Relaxed structures: Ga3Al5As8

In Ga3Al5As8, one Ga atom in 6 (site 1 of 2) was replaced by Si, In or Hg. All runs used one cell of 32 atoms, in which the atoms and the lattice relaxed.

Ga3Al5As8 (Pmm2), relaxed in HSE06:
{"group": "Pmm2", "cell": {"a": 4.02, "b": 8.038, "c": 11.362}, "sites": [["Al", "1c", 0.5, 0, 0.2503], ["Al", "1c", 0.5, 0, 0.7501], ["Al", "1d", 0.5, 0.5, 0.75], ["Al", "2g", 0, 0.2499, 0.5], ["As", "1a", 0, 0, 0.375], ["As", "1a", 0, 0, 0.8747], ["As", "1b", 0, 0.5, 0.3753], ["As", "1b", 0, 0.5, 0.8745], ["As", "2h", 0.5, 0.2496, 0.1251], ["As", "2h", 0.5, 0.25, 0.625], ["Ga", "1d", 0.5, 0.5, 0.2498], ["Ga", "2g", 0, 0.2503, 0]]}

Si substituting for Ga (site 1 of 2) in Ga3Al5As8 (Pmm2), 1 in 6, relaxed in r2SCAN:
32
Lattice="8.116 0 0 -4.058 -7.9904 -0.0042 -4.058 -0.0059 -11.2429" pbc="T T T"
Ga -4.058 -6.005 -11.225
Ga 0 -5.985 -11.225
Si 0 -2.008 -11.179
As -2.018 -2.003 -9.898
As 2.018 -2.003 -9.898
As -6.088 -5.998 -9.85
As -2.028 -5.998 -9.85
Ga -2.018 -4.001 -8.442
Ga 2.018 -4.001 -8.442
Al -2.02 -0.006 -8.439
Al 2.02 -0.006 -8.439
As -4.058 -3.992 -7.051
As 4.058 -0.007 -7.053
As -4.058 -7.989 -7.043
As 0 -3.999 -7.035
Al -4.058 -5.994 -5.606
Al 0 -5.998 -5.605
Al 0 -1.998 -5.622
Al 4.058 -1.999 -5.626
As -2.029 -5.995 -4.197
As 2.029 -5.995 -4.197
As -2.029 -1.999 -4.237
As 2.029 -1.999 -4.237
Al -2.02 -3.974 -2.802
Al 2.02 -3.974 -2.802
Al 2.02 -0.027 -2.795
Al 6.096 -0.027 -2.795
As -4.058 -7.977 -1.419
As 0 -4.01 -1.424
As 4.058 -3.928 -1.381
As 4.058 -0.068 -1.372
Ga 0 -2.003 -0.006

Si substituting for Ga (site 1 of 2) in Ga3Al5As8 (Pmm2), 1 in 6, relaxed in PBEsol:
32
Lattice="8.1091 0 0 -4.0546 -7.9813 -0.0041 -4.0546 -0.0058 -11.2329" pbc="T T T"
Ga -4.055 -6.001 -11.213
Ga 0 -5.975 -11.214
Si 0 -2.004 -11.17
As -2.017 -2.003 -9.887
As 2.017 -2.003 -9.887
As -6.083 -5.989 -9.843
As -2.026 -5.989 -9.843
Ga -2.015 -3.999 -8.433
Ga 2.015 -3.999 -8.433
Al -2.017 -0.005 -8.431
Al 2.017 -0.005 -8.431
As -4.055 -7.978 -7.035
As -4.055 -3.988 -7.049
As 0 -3.997 -7.03
As 4.055 -0.006 -7.048
Al -4.055 -5.985 -5.597
Al 0 -5.992 -5.597
Al 0 -1.996 -5.618
Al 4.055 -1.997 -5.623
As -2.028 -5.988 -4.19
As 2.028 -5.988 -4.19
As -2.028 -1.997 -4.237
As 2.028 -1.997 -4.237
Al -2.02 -3.967 -2.799
Al 2.02 -3.967 -2.799
Al 2.019 -0.029 -2.792
Al 6.09 -0.029 -2.792
As -4.055 -7.965 -1.415
As 0 -4.007 -1.421
As 4.055 -3.922 -1.379
As 4.055 -0.067 -1.37
Ga 0 -2.001 -0.012

Si substituting for Ga (site 1 of 2) in Ga3Al5As8 (Pmm2), 1 in 6, relaxed in HSE06:
32
Lattice="8.085 0 0 -4.0425 -8.002 0.0017 -4.0425 0.0024 -11.2935" pbc="T T T"
Ga -4.042 -6.01 -11.27
Ga 0 -5.986 -11.27
Si 0 -1.995 -11.25
As -6.064 -6.006 -9.882
As -2.021 -6.006 -9.882
As -2.003 -1.995 -9.936
As 2.003 -1.995 -9.936
Ga -2.01 -4.001 -8.478
Ga 2.01 -4.001 -8.478
Al -2.011 0 -8.471
Al 2.011 0 -8.471
As -4.042 -7.997 -7.061
As -4.042 -3.993 -7.075
As 0 -4.002 -7.058
As 4.042 -0.006 -7.079
Al -4.042 -5.997 -5.63
Al 0 -6.004 -5.63
Al 0 -1.996 -5.646
Al 4.042 -1.998 -5.649
As -2.021 -2.001 -4.25
As 2.021 -2.001 -4.25
As -2.022 -5.999 -4.212
As 2.022 -5.999 -4.212
Al -2.013 -3.978 -2.814
Al 2.013 -3.978 -2.814
Al 2.013 -0.021 -2.817
Al 6.072 -0.021 -2.817
As -4.042 -7.983 -1.423
As 0 -4.019 -1.423
As 4.042 -3.934 -1.379
As 4.042 -0.066 -1.382
Ga 0 -2 -0.019

In substituting for Ga (site 1 of 2) in Ga3Al5As8 (Pmm2), 1 in 6, relaxed in r2SCAN:
32
Lattice="8.0711 0 0 -4.0355 -8.0648 0.0003 -4.0355 0.0005 -11.3863" pbc="T T T"
Ga 0 -6.078 -11.384
Ga -4.036 -6.01 -11.385
Ga -4.036 -2.02 -11.378
As -6.053 -6.051 -9.961
As -2.018 -6.051 -9.961
As -2.107 -2.015 -9.883
As 2.107 -2.015 -9.883
Al -6.067 -8.051 -8.514
Al -2.004 -8.051 -8.514
Ga -2.032 -4.048 -8.521
Ga 2.032 -4.048 -8.521
As 0 -8.053 -7.094
As -4.036 -4.044 -7.091
As 0 -4.031 -7.115
As 0 -0.002 -7.118
Al -4.036 -6.053 -5.697
Al 0 -6.046 -5.697
Al 0 -2.015 -5.693
Al 4.036 -2.015 -5.687
As -2.018 -6.048 -4.295
As 2.018 -6.048 -4.295
As -2.017 -2.016 -4.267
As 2.017 -2.016 -4.267
Al -2.031 -8.047 -2.866
Al 2.031 -8.047 -2.866
Al -2.005 -4.049 -2.868
Al 2.005 -4.049 -2.868
As 0 -7.949 -1.503
As 4.036 -4.147 -1.506
As 0 -4.014 -1.429
As 0 -0.018 -1.425
In 4.036 -2.018 -0.008

In substituting for Ga (site 1 of 2) in Ga3Al5As8 (Pmm2), 1 in 6, relaxed in PBEsol:
32
Lattice="8.0655 0 0 -4.0328 -8.057 0.0006 -4.0328 0.0009 -11.3699" pbc="T T T"
Ga 0 -6.071 -11.365
Ga -4.033 -6.003 -11.366
Ga -4.033 -2.017 -11.362
As -6.049 -6.042 -9.948
As -2.017 -6.042 -9.948
As -2.104 -2.015 -9.872
As 2.104 -2.015 -9.872
Al -6.062 -8.043 -8.503
Al -2.003 -8.043 -8.503
Ga -2.03 -4.044 -8.509
Ga 2.03 -4.044 -8.509
As 0 -8.046 -7.084
As -4.033 -4.039 -7.086
As 0 -4.026 -7.109
As 0 -0.002 -7.108
Al -4.033 -6.046 -5.689
Al 0 -6.04 -5.689
Al 0 -2.014 -5.685
Al 4.033 -2.014 -5.68
As -2.017 -6.041 -4.288
As 2.017 -6.041 -4.288
As -2.016 -2.014 -4.261
As 2.016 -2.014 -4.261
Al -2.031 -8.04 -2.86
Al 2.031 -8.04 -2.86
Al -2.003 -4.044 -2.862
Al 2.003 -4.044 -2.862
As 0 -7.94 -1.498
As 4.033 -4.142 -1.501
As 0 -4.01 -1.424
As 0 -0.017 -1.418
In 4.033 -2.015 -0.01

In substituting for Ga (site 1 of 2) in Ga3Al5As8 (Pmm2), 1 in 6, relaxed in HSE06:
32
Lattice="8.0779 0 0 -4.0389 -8.0754 0.0004 -4.0389 0.0005 -11.4082" pbc="T T T"
Ga -4.039 -2.021 -11.402
As -6.058 -6.06 -9.979
As -2.02 -6.06 -9.979
As -2.105 -2.016 -9.903
As 2.105 -2.016 -9.903
Al -6.072 -8.062 -8.53
Al -2.006 -8.062 -8.53
Ga -2.033 -4.053 -8.534
Ga 2.033 -4.053 -8.534
As 0 -8.064 -7.106
As -4.039 -4.049 -7.102
As 0 -4.036 -7.125
As 0 -0.002 -7.13
Al -4.039 -6.061 -5.706
Al 0 -6.055 -5.706
Al 0 -2.017 -5.703
Al 4.039 -2.017 -5.697
As -2.02 -6.056 -4.303
As 2.02 -6.056 -4.303
As -2.019 -2.019 -4.276
As 2.019 -2.019 -4.276
Al -2.032 -8.059 -2.874
Al 2.032 -8.059 -2.874
Al -2.007 -4.053 -2.875
Al 2.007 -4.053 -2.875
As 0 -7.964 -1.507
As 4.039 -4.147 -1.508
As 0 -4.02 -1.434
As 0 -0.017 -1.432
Ga 4.039 -6.086 0.001
Ga 0 -6.021 0
In 4.039 -2.019 -0.009

Hg substituting for Ga (site 1 of 2) in Ga3Al5As8 (Pmm2), 1 in 6, relaxed in r2SCAN:
32
Lattice="8.0085 0 0 -4.0042 -8.0792 -0.0007 -4.0042 -0.001 -11.4391" pbc="T T T"
As -6.006 -6.062 -10.009
As -2.003 -6.062 -10.009
As -2.103 -2.022 -9.906
As 2.103 -2.022 -9.906
Al -6.025 -8.062 -8.556
Al -1.984 -8.062 -8.556
Ga -2.021 -4.058 -8.568
Ga 2.021 -4.058 -8.568
As 0 -8.062 -7.111
As -4.004 -4.058 -7.109
As 0 -4.036 -7.146
As 0 -0.006 -7.146
Al -4.004 -6.071 -5.722
Al 0 -6.053 -5.722
Al 0 -2.019 -5.718
Al 4.004 -2.018 -5.712
As -2.002 -6.059 -4.315
As 2.002 -6.059 -4.315
As -2.003 -2.02 -4.278
As 2.003 -2.02 -4.278
Al -2 -8.058 -2.879
Al 2 -8.058 -2.879
Al -2.005 -4.061 -2.882
Al 2.005 -4.061 -2.882
As 0 -7.957 -1.501
As 4.004 -4.159 -1.502
As 0 -4.027 -1.442
As 0 -0.013 -1.435
Ga 4.004 -6.081 -0.011
Ga 0 -6.028 -0.012
Ga 0 -2.026 -0.04
Hg 4.004 -2.021 -0.045

Hg substituting for Ga (site 1 of 2) in Ga3Al5As8 (Pmm2), 1 in 6, relaxed in PBEsol:
32
Lattice="7.9967 0 0 -3.9983 -8.0712 -0.0004 -3.9983 -0.0005 -11.424" pbc="T T T"
As -5.997 -6.054 -9.996
As -2 -6.054 -9.996
As -2.091 -2.021 -9.902
As 2.091 -2.021 -9.902
Ga -2.019 -4.052 -8.56
Ga 2.019 -4.052 -8.56
Al -6.017 -8.055 -8.549
Al -1.98 -8.055 -8.549
As 0 -8.055 -7.102
As -3.998 -4.053 -7.105
As 0 -4.031 -7.142
As 0 -0.007 -7.138
Al -3.998 -6.066 -5.716
Al 0 -6.045 -5.716
Al 0 -2.018 -5.711
Al 3.998 -2.017 -5.706
As -1.999 -6.052 -4.308
As 1.999 -6.052 -4.308
As -2 -2.019 -4.271
As 2 -2.019 -4.271
Al -1.997 -8.05 -2.874
Al 1.997 -8.05 -2.874
Al -2.003 -4.057 -2.876
Al 2.003 -4.057 -2.876
As 0 -7.957 -1.487
As 3.998 -4.145 -1.487
As 0 -4.024 -1.436
As 0 -0.012 -1.428
Ga 3.998 -6.074 -0.009
Ga 0 -6.022 -0.011
Ga 0 -2.024 -0.037
Hg 3.998 -2.017 -0.041

Hg substituting for Ga (site 1 of 2) in Ga3Al5As8 (Pmm2), 1 in 6, relaxed in HSE06:
32
Lattice="8.012 0 0 -4.006 -8.0924 0.0003 -4.006 0.0004 -11.4637" pbc="T T T"
As -6.008 -6.073 -10.028
As -2.004 -6.073 -10.028
As -2.106 -2.024 -9.922
As 2.106 -2.024 -9.922
Al -6.027 -8.071 -8.571
Al -1.985 -8.071 -8.571
Ga -2.022 -4.068 -8.58
Ga 2.022 -4.068 -8.58
As 0 -4.041 -7.156
As 0 -0.006 -7.159
As 0 -8.075 -7.124
As -4.006 -4.062 -7.121
Al -4.006 -6.081 -5.733
Al 0 -6.062 -5.732
Al 0 -2.021 -5.727
Al 4.006 -2.02 -5.723
As -2.003 -6.068 -4.324
As 2.003 -6.068 -4.324
As -2.004 -2.023 -4.288
As 2.004 -2.023 -4.288
Al -1.999 -8.071 -2.889
Al 1.999 -8.071 -2.889
Al -2.008 -4.067 -2.89
Al 2.008 -4.067 -2.89
As 0 -7.974 -1.503
As 4.006 -4.162 -1.503
As 0 -4.038 -1.45
As 0 -0.01 -1.445
Ga 0 -2.028 -0.054
Ga 4.006 -6.091 -0.011
Ga 0 -6.04 -0.012
Hg 4.006 -2.022 -0.049
